Relaxed structures: Sn2Si3

Biaxial strain was applied to Sn2Si3 in the (001) plane. Positive strain is tensile. The atoms and the rest of the lattice relaxed, so that the only stress is the imposed one.

Sn2Si3 (Cm), relaxed in r2SCAN (VASP):
{"group": "Cm", "cell": {"a": 13.721, "b": 4.141, "c": 10.233, "beta": 119.09}, "sites": [["Si", "2a", 0.0914, 0.5, 0.8764], ["Si", "2a", 0.2195, 0, 0.5805], ["Si", "2a", 0.2785, 0.5, 0.9229], ["Si", "2a", 0.3059, 0.5, 0.7102], ["Si", "2a", 0.4088, 0, 0.3526], ["Si", "2a", 0.4953, 0.5, 0.757], ["Sn", "2a", 0.0094, 0, 0.5102], ["Sn", "2a", 0.0985, 0.5, 0.1338], ["Sn", "2a", 0.2131, 0, 0.3236], ["Sn", "2a", 0.3796, 0, 0.0828]]}

Sn2Si3 (Cm), relaxed in PBEsol (VASP):
{"group": "Cm", "cell": {"a": 13.676, "b": 4.13, "c": 10.204, "beta": 119.17}, "sites": [["Si", "2a", 0.0047, 0, 0.2427], ["Si", "2a", 0.0908, 0.5, 0.6474], ["Si", "2a", 0.194, 0, 0.2901], ["Si", "2a", 0.2219, 0, 0.0779], ["Si", "2a", 0.2799, 0.5, 0.418], ["Si", "2a", 0.4094, 0, 0.125], ["Sn", "2a", 0.121, 0.5, 0.9178], ["Sn", "2a", 0.2865, 0.5, 0.675], ["Sn", "2a", 0.402, 0, 0.8674], ["Sn", "2a", 0.49, 0.5, 0.4888]]}

Sn2Si3 (Cm), relaxed in PBE (SIESTA):
{"group": "Cm", "cell": {"a": 13.895, "b": 4.193, "c": 10.374, "beta": 119.1}, "sites": [["Si", "2a", 0.0047, 0, 0.2428], ["Si", "2a", 0.0909, 0.5, 0.6472], ["Si", "2a", 0.194, 0, 0.2898], ["Si", "2a", 0.2221, 0, 0.078], ["Si", "2a", 0.2797, 0.5, 0.418], ["Si", "2a", 0.4093, 0, 0.125], ["Sn", "2a", 0.121, 0.5, 0.9177], ["Sn", "2a", 0.2864, 0.5, 0.6752], ["Sn", "2a", 0.4018, 0, 0.8674], ["Sn", "2a", 0.49, 0.5, 0.4889]]}

Sn2Si3 (Cm), -2% biaxial strain in the (001) plane, relaxed in r2SCAN (VASP):
{"group": "Cm", "cell": {"a": 13.447, "b": 4.059, "c": 10.261, "beta": 117.93}, "sites": [["Si", "2a", 0.0044, 0, 0.2432], ["Si", "2a", 0.0908, 0.5, 0.6486], ["Si", "2a", 0.1943, 0, 0.2897], ["Si", "2a", 0.2209, 0, 0.0774], ["Si", "2a", 0.2803, 0.5, 0.4193], ["Si", "2a", 0.4088, 0, 0.1235], ["Sn", "2a", 0.1207, 0.5, 0.9163], ["Sn", "2a", 0.2877, 0.5, 0.6751], ["Sn", "2a", 0.4008, 0, 0.8674], ["Sn", "2a", 0.4913, 0.5, 0.4894]]}

Sn2Si3 (Cm), -2% biaxial strain in the (001) plane, relaxed in PBEsol (VASP):
{"group": "Cm", "cell": {"a": 13.402, "b": 4.047, "c": 10.268, "beta": 117.89}, "sites": [["Si", "2a", 0.0907, 0.5, 0.875], ["Si", "2a", 0.2201, 0, 0.5822], ["Si", "2a", 0.2792, 0.5, 0.9219], ["Si", "2a", 0.3059, 0.5, 0.7105], ["Si", "2a", 0.4097, 0, 0.351], ["Si", "2a", 0.4956, 0.5, 0.7567], ["Sn", "2a", 0.0088, 0, 0.5116], ["Sn", "2a", 0.0986, 0.5, 0.1306], ["Sn", "2a", 0.2129, 0, 0.3271], ["Sn", "2a", 0.3784, 0, 0.0835]]}

Sn2Si3 (Cm), -2% biaxial strain in the (001) plane, relaxed in PBE (SIESTA):
{"group": "Cm", "cell": {"a": 13.618, "b": 4.11, "c": 10.416, "beta": 117.91}, "sites": [["Si", "2a", 0.0044, 0, 0.2432], ["Si", "2a", 0.0903, 0.5, 0.6485], ["Si", "2a", 0.1942, 0, 0.2894], ["Si", "2a", 0.2213, 0, 0.0783], ["Si", "2a", 0.2795, 0.5, 0.4178], ["Si", "2a", 0.4094, 0, 0.125], ["Sn", "2a", 0.1216, 0.5, 0.9168], ["Sn", "2a", 0.287, 0.5, 0.6735], ["Sn", "2a", 0.4013, 0, 0.8689], ["Sn", "2a", 0.4908, 0.5, 0.4885]]}

Sn2Si3 (Cm), -1% biaxial strain in the (001) plane, relaxed in r2SCAN (VASP):
{"group": "Cm", "cell": {"a": 13.584, "b": 4.101, "c": 10.242, "beta": 118.52}, "sites": [["Si", "2a", 0.0045, 0, 0.243], ["Si", "2a", 0.091, 0.5, 0.648], ["Si", "2a", 0.1942, 0, 0.2898], ["Si", "2a", 0.2212, 0, 0.0772], ["Si", "2a", 0.2804, 0.5, 0.4194], ["Si", "2a", 0.4087, 0, 0.1235], ["Sn", "2a", 0.1205, 0.5, 0.9168], ["Sn", "2a", 0.2873, 0.5, 0.6758], ["Sn", "2a", 0.4012, 0, 0.8667], ["Sn", "2a", 0.4909, 0.5, 0.4896]]}

Sn2Si3 (Cm), -1% biaxial strain in the (001) plane, relaxed in PBEsol (VASP):
{"group": "Cm", "cell": {"a": 13.539, "b": 4.088, "c": 10.224, "beta": 118.55}, "sites": [["Si", "2a", 0.0906, 0.5, 0.8751], ["Si", "2a", 0.2202, 0, 0.5821], ["Si", "2a", 0.2786, 0.5, 0.9221], ["Si", "2a", 0.3059, 0.5, 0.71], ["Si", "2a", 0.4093, 0, 0.3518], ["Si", "2a", 0.4955, 0.5, 0.7572], ["Sn", "2a", 0.0095, 0, 0.5113], ["Sn", "2a", 0.0984, 0.5, 0.1319], ["Sn", "2a", 0.2131, 0, 0.3258], ["Sn", "2a", 0.3789, 0, 0.0828]]}

Sn2Si3 (Cm), -1% biaxial strain in the (001) plane, relaxed in PBE (SIESTA):
{"group": "Cm", "cell": {"a": 13.757, "b": 4.152, "c": 10.388, "beta": 118.52}, "sites": [["Si", "2a", 0.0906, 0.5, 0.8751], ["Si", "2a", 0.2204, 0, 0.582], ["Si", "2a", 0.2782, 0.5, 0.9219], ["Si", "2a", 0.3059, 0.5, 0.7103], ["Si", "2a", 0.4094, 0, 0.3522], ["Si", "2a", 0.4954, 0.5, 0.7571], ["Sn", "2a", 0.0097, 0, 0.5113], ["Sn", "2a", 0.0984, 0.5, 0.132], ["Sn", "2a", 0.2133, 0, 0.3255], ["Sn", "2a", 0.3787, 0, 0.0826]]}

Sn2Si3 (Cm), +1% biaxial strain in the (001) plane, relaxed in r2SCAN (VASP):
{"group": "Cm", "cell": {"a": 13.859, "b": 4.183, "c": 10.224, "beta": 119.68}, "sites": [["Si", "2a", 0.0914, 0.5, 0.8764], ["Si", "2a", 0.2195, 0, 0.5804], ["Si", "2a", 0.2782, 0.5, 0.923], ["Si", "2a", 0.306, 0.5, 0.7102], ["Si", "2a", 0.4087, 0, 0.3532], ["Si", "2a", 0.4952, 0.5, 0.7571], ["Sn", "2a", 0.0098, 0, 0.51], ["Sn", "2a", 0.0981, 0.5, 0.1343], ["Sn", "2a", 0.2135, 0, 0.323], ["Sn", "2a", 0.3796, 0, 0.0823]]}

Sn2Si3 (Cm), +1% biaxial strain in the (001) plane, relaxed in PBEsol (VASP):
{"group": "Cm", "cell": {"a": 13.812, "b": 4.171, "c": 10.192, "beta": 119.78}, "sites": [["Si", "2a", 0.0048, 0, 0.2426], ["Si", "2a", 0.0909, 0.5, 0.6468], ["Si", "2a", 0.1939, 0, 0.2901], ["Si", "2a", 0.2222, 0, 0.0778], ["Si", "2a", 0.2799, 0.5, 0.418], ["Si", "2a", 0.4093, 0, 0.1251], ["Sn", "2a", 0.1209, 0.5, 0.9183], ["Sn", "2a", 0.2861, 0.5, 0.6757], ["Sn", "2a", 0.4023, 0, 0.8668], ["Sn", "2a", 0.4897, 0.5, 0.4889]]}

Sn2Si3 (Cm), +1% biaxial strain in the (001) plane, relaxed in PBE (SIESTA):
{"group": "Cm", "cell": {"a": 14.035, "b": 4.236, "c": 10.364, "beta": 119.68}, "sites": [["Si", "2a", 0.0048, 0, 0.2426], ["Si", "2a", 0.091, 0.5, 0.6467], ["Si", "2a", 0.194, 0, 0.2899], ["Si", "2a", 0.2224, 0, 0.0779], ["Si", "2a", 0.2798, 0.5, 0.4182], ["Si", "2a", 0.4092, 0, 0.1249], ["Sn", "2a", 0.1209, 0.5, 0.9182], ["Sn", "2a", 0.286, 0.5, 0.6759], ["Sn", "2a", 0.4022, 0, 0.8667], ["Sn", "2a", 0.4897, 0.5, 0.4891]]}

Sn2Si3 (Cm), +2% biaxial strain in the (001) plane, relaxed in r2SCAN (VASP):
{"group": "Cm", "cell": {"a": 13.996, "b": 4.225, "c": 10.219, "beta": 120.26}, "sites": [["Si", "2a", 0.0915, 0.5, 0.8763], ["Si", "2a", 0.2194, 0, 0.5804], ["Si", "2a", 0.278, 0.5, 0.9231], ["Si", "2a", 0.306, 0.5, 0.7102], ["Si", "2a", 0.4086, 0, 0.3537], ["Si", "2a", 0.4951, 0.5, 0.7571], ["Sn", "2a", 0.01, 0, 0.5098], ["Sn", "2a", 0.0979, 0.5, 0.1348], ["Sn", "2a", 0.2139, 0, 0.3226], ["Sn", "2a", 0.3797, 0, 0.0819]]}

Sn2Si3 (Cm), +2% biaxial strain in the (001) plane, relaxed in PBEsol (VASP):
{"group": "Cm", "cell": {"a": 13.949, "b": 4.212, "c": 10.183, "beta": 120.4}, "sites": [["Si", "2a", 0.005, 0, 0.2425], ["Si", "2a", 0.091, 0.5, 0.6461], ["Si", "2a", 0.1938, 0, 0.29], ["Si", "2a", 0.2226, 0, 0.0778], ["Si", "2a", 0.2799, 0.5, 0.418], ["Si", "2a", 0.4093, 0, 0.1251], ["Sn", "2a", 0.1208, 0.5, 0.9188], ["Sn", "2a", 0.2857, 0.5, 0.6762], ["Sn", "2a", 0.4026, 0, 0.8662], ["Sn", "2a", 0.4894, 0.5, 0.4891]]}

Sn2Si3 (Cm), +2% biaxial strain in the (001) plane, relaxed in PBE (SIESTA):
{"group": "Cm", "cell": {"a": 14.173, "b": 4.277, "c": 10.356, "beta": 120.24}, "sites": [["Si", "2a", 0.0049, 0, 0.2425], ["Si", "2a", 0.0912, 0.5, 0.6461], ["Si", "2a", 0.1939, 0, 0.2899], ["Si", "2a", 0.2226, 0, 0.0778], ["Si", "2a", 0.2799, 0.5, 0.4183], ["Si", "2a", 0.409, 0, 0.1249], ["Sn", "2a", 0.1209, 0.5, 0.9186], ["Sn", "2a", 0.2857, 0.5, 0.6765], ["Sn", "2a", 0.4024, 0, 0.8662], ["Sn", "2a", 0.4895, 0.5, 0.4893]]}

Sn2Si3 (Cm), +2% biaxial strain in the (001) plane, other dimensions held, relaxed in r2SCAN (VASP):
{"group": "Cm", "cell": {"a": 13.996, "b": 4.225, "c": 10.28, "beta": 119.59}, "sites": [["Si", "2a", 0.0047, 0, 0.2429], ["Si", "2a", 0.0915, 0.5, 0.6466], ["Si", "2a", 0.1941, 0, 0.2899], ["Si", "2a", 0.2217, 0, 0.0766], ["Si", "2a", 0.2808, 0.5, 0.4201], ["Si", "2a", 0.4083, 0, 0.1231], ["Sn", "2a", 0.1202, 0.5, 0.9178], ["Sn", "2a", 0.2865, 0.5, 0.6776], ["Sn", "2a", 0.4018, 0, 0.865], ["Sn", "2a", 0.4904, 0.5, 0.4904]]}

Sn2Si3 (Cm), +2% biaxial strain in the (001) plane, other dimensions held, relaxed in PBEsol (VASP):
{"group": "Cm", "cell": {"a": 13.949, "b": 4.212, "c": 10.253, "beta": 119.66}, "sites": [["Si", "2a", 0.0048, 0, 0.2425], ["Si", "2a", 0.0912, 0.5, 0.6466], ["Si", "2a", 0.194, 0, 0.2901], ["Si", "2a", 0.2221, 0, 0.0774], ["Si", "2a", 0.2803, 0.5, 0.4187], ["Si", "2a", 0.409, 0, 0.1243], ["Sn", "2a", 0.1206, 0.5, 0.9183], ["Sn", "2a", 0.2862, 0.5, 0.6766], ["Sn", "2a", 0.4021, 0, 0.8659], ["Sn", "2a", 0.4899, 0.5, 0.4895]]}

Sn2Si3 (Cm), +2% biaxial strain in the (001) plane, other dimensions held, relaxed in PBE (SIESTA):
{"group": "Cm", "cell": {"a": 14.173, "b": 4.277, "c": 10.423, "beta": 119.59}, "sites": [["Si", "2a", 0.0047, 0, 0.2425], ["Si", "2a", 0.0913, 0.5, 0.6465], ["Si", "2a", 0.194, 0, 0.2898], ["Si", "2a", 0.2222, 0, 0.0774], ["Si", "2a", 0.2802, 0.5, 0.4187], ["Si", "2a", 0.4088, 0, 0.1244], ["Sn", "2a", 0.1207, 0.5, 0.9182], ["Sn", "2a", 0.286, 0.5, 0.6765], ["Sn", "2a", 0.4021, 0, 0.8662], ["Sn", "2a", 0.49, 0.5, 0.4897]]}
